Relaxed structures: Sr4Ag

One point defect at a time was put into Sr4Ag: Ag vacancy; N interstitial; H interstitial. The perfect cell has 35 atoms. Its lattice was held, and the atoms relaxed.

Sr4Ag (Pm-3m), relaxed in PBEsol:
{"group": "Pm-3m", "cell": {"a": 6.165}, "sites": [["Ag", "1b", 0.5, 0.5, 0.5], ["Sr", "1a", 0, 0, 0], ["Sr", "3c", 0, 0.5, 0.5]]}

A neutral Ag vacancy in Sr4Ag (Pm-3m), 35-atom cell, relaxed in r2SCAN:
{"group": "R-3", "cell": {"a": 23.525, "c": 10.89}, "sites": [["Ag", "18f", 0.0472, 0.2367, 0.1691], ["Sr", "3a", 0, 0, 0], ["Sr", "9e", 0, 0.5, 0], ["Sr", "18f", 0.0235, 0.6186, 0.3321], ["Sr", "18f", 0.0235, 0.1169, 0.3362], ["Sr", "18f", 0.0475, 0.237, 0.6658], ["Sr", "18f", 0.0712, 0.8575, 0.0001]]}

A neutral Ag vacancy in Sr4Ag (Pm-3m), 35-atom cell, relaxed in PBEsol:
{"group": "R-3", "cell": {"a": 23.069, "c": 10.679}, "sites": [["Ag", "18f", 0.0467, 0.2361, 0.1701], ["Sr", "3a", 0, 0, 0], ["Sr", "9e", 0, 0.5, 0], ["Sr", "18f", 0.0231, 0.6184, 0.3317], ["Sr", "18f", 0.0233, 0.1165, 0.3369], ["Sr", "18f", 0.0475, 0.2368, 0.6657], ["Sr", "18f", 0.0714, 0.8577, 0.0003]]}

A neutral N interstitial in Sr4Ag (Pm-3m), 35-atom cell, relaxed in r2SCAN:
36
Lattice="6.2872 -6.2872 -6.2872 -6.2872 0 -12.5745 12.5745 6.2872 0" pbc="T T T"
Sr 9.524 0.005 -15.773
Sr 0 -3.144 -15.718
Ag 3.153 -3.141 -15.728
Sr 3.051 -0.005 -15.663
Ag 9.421 3.141 -15.708
Sr 6.292 -3.083 -15.637
Sr 3.085 -3.127 -12.585
Sr -5.746 -0.026 -12.593
N -3.144 0 -12.574
Sr -0.541 0.026 -12.556
Sr 6.387 0.076 -12.61
Sr 12.559 0.054 -12.602
Sr 3.144 3.144 -12.574
Sr 9.454 3.559 -12.574
Sr -3.153 -0.002 -9.826
Sr 6.279 -3.077 -9.505
Sr 3.075 0 -9.499
Ag 3.144 -3.144 -9.431
Ag 9.429 -3.136 -9.419
Sr 9.431 0 -9.431
Sr 15.787 0 -9.363
Ag 3.139 3.148 -9.415
Sr 6.279 3.088 -9.378
Ag 9.433 3.136 -9.442
Sr 12.582 3.077 -9.357
Sr 9.408 -3.559 -6.288
Sr 3.203 -3.16 -6.277
Sr 6.303 -0.054 -6.26
Sr 12.475 -0.076 -6.252
Sr 0 0 -6.287
Sr 3.171 3.093 -6.268
Sr 9.403 3.194 -6.306
Ag 9.435 3.139 -3.159
Sr 12.569 3.083 -3.225
Sr 6.295 3.2 -3.196
Sr 3.153 0.002 -2.749

A neutral N interstitial in Sr4Ag (Pm-3m), 35-atom cell, relaxed in PBEsol:
36
Lattice="6.1654 -6.1654 -6.1654 -6.1654 0 -12.3309 12.3309 6.1654 0" pbc="T T T"
Sr 9.335 0.002 -15.461
Sr 0 -3.083 -15.414
Ag 3.09 -3.078 -15.42
Sr 2.996 -0.002 -15.367
Ag 9.241 3.078 -15.407
Sr 6.168 -3.021 -15.334
Sr 12.323 0.049 -12.357
Sr 6.251 0.075 -12.36
Sr 3.025 -3.058 -12.337
Sr -5.649 -0.031 -12.349
N -3.083 0 -12.331
Sr -0.516 0.031 -12.312
Sr 3.083 3.083 -12.331
Sr 9.275 3.469 -12.329
Sr -3.091 -0.001 -9.616
Sr 6.161 -3.02 -9.318
Sr 3.015 0 -9.303
Ag 9.25 3.076 -9.254
Ag 3.083 -3.083 -9.248
Ag 9.247 -3.076 -9.242
Sr 9.248 0 -9.248
Sr 15.481 0 -9.194
Sr 6.161 3.028 -9.195
Sr 12.336 3.02 -9.178
Ag 3.079 3.085 -9.239
Sr 9.221 -3.469 -6.167
Sr 3.14 -3.107 -6.159
Sr 0 0 -6.165
Sr 3.106 3.049 -6.153
Sr 9.225 3.117 -6.178
Sr 12.246 -0.075 -6.137
Sr 6.173 -0.049 -6.139
Sr 12.328 3.021 -3.162
Sr 6.17 3.137 -3.135
Ag 9.252 3.08 -3.092
Sr 3.091 0.001 -2.715

A neutral H interstitial in Sr4Ag (Pm-3m), 35-atom cell, relaxed in r2SCAN:
36
Lattice="6.2872 -6.2872 -6.2872 -6.2872 0 -12.5745 12.5745 6.2872 0" pbc="T T T"
Sr -0.016 -3.198 -15.756
Ag 3.13 -3.169 -15.796
Sr 9.408 -0.06 -15.773
Sr 6.27 -3.179 -15.719
Sr 3.086 -0.013 -15.69
Ag 9.396 3.063 -15.712
Sr 3.11 -3.181 -12.615
Sr -0.046 -0.05 -12.582
Sr -6.249 -0.025 -12.596
Sr 12.557 -0.038 -12.585
Sr 9.419 3.037 -12.56
Sr 3.144 3.091 -12.574
Sr 6.294 -0.064 -12.539
Ag 9.275 -3.311 -9.546
Ag 3.085 -3.178 -9.455
Sr -3.148 -0.047 -9.45
Ag 3.136 3.088 -9.45
Sr 6.2 -3.158 -9.403
Sr 3.091 -0.044 -9.434
Sr 15.705 -0.026 -9.425
Ag 9.413 3.042 -9.407
Sr 6.284 3.091 -9.446
Sr 12.538 3.12 -9.429
Sr 9.529 -0.144 -9.273
H 11.054 -1.513 -7.762
Sr 9.528 -3.025 -6.394
Sr 12.462 -0.104 -6.358
Sr 3.084 -3.196 -6.291
Sr -0.019 -0.008 -6.263
Sr 3.122 3.128 -6.336
Sr 9.379 3.145 -6.26
Sr 6.233 0.025 -6.237
Sr 3.113 -0.108 -3.136
Ag 9.318 3.13 -3.126
Sr 12.515 3.072 -3.145
Sr 6.137 3.254 -2.991

A neutral H interstitial in Sr4Ag (Pm-3m), 35-atom cell, relaxed in PBEsol:
36
Lattice="6.1654 -6.1654 -6.1654 -6.1654 0 -12.3309 12.3309 6.1654 0" pbc="T T T"
Ag 3.063 -3.115 -15.481
Sr 9.225 -0.06 -15.457
Sr -0.022 -3.134 -15.443
Sr 6.144 -3.122 -15.414
Sr 3.033 -0.022 -15.387
Ag 9.21 3.006 -15.411
Sr 3.049 -3.125 -12.367
Sr 6.169 -0.06 -12.302
Sr -6.14 -0.023 -12.348
Sr -0.045 -0.049 -12.337
Sr 12.308 -0.04 -12.341
Sr 3.08 3.03 -12.336
Sr 9.231 2.991 -12.321
Ag 9.112 -3.232 -9.349
Ag 3.025 -3.12 -9.271
Sr -3.095 -0.05 -9.265
Sr 3.033 -0.044 -9.253
Ag 3.067 3.028 -9.27
Sr 6.153 3.034 -9.263
Sr 6.085 -3.099 -9.223
Sr 15.401 -0.029 -9.247
Ag 9.223 2.989 -9.232
Sr 12.293 3.056 -9.248
Sr 9.345 -0.132 -9.099
H 10.842 -1.484 -7.612
Sr 9.344 -2.97 -6.26
Sr 3.032 -3.127 -6.172
Sr 12.236 -0.089 -6.221
Sr 3.059 3.063 -6.211
Sr -0.019 -0.015 -6.146
Sr 6.116 0.017 -6.122
Sr 9.202 3.079 -6.147
Sr 3.053 -0.099 -3.075
Sr 12.274 3.02 -3.083
Ag 9.148 3.06 -3.074
Sr 6.032 3.188 -2.936
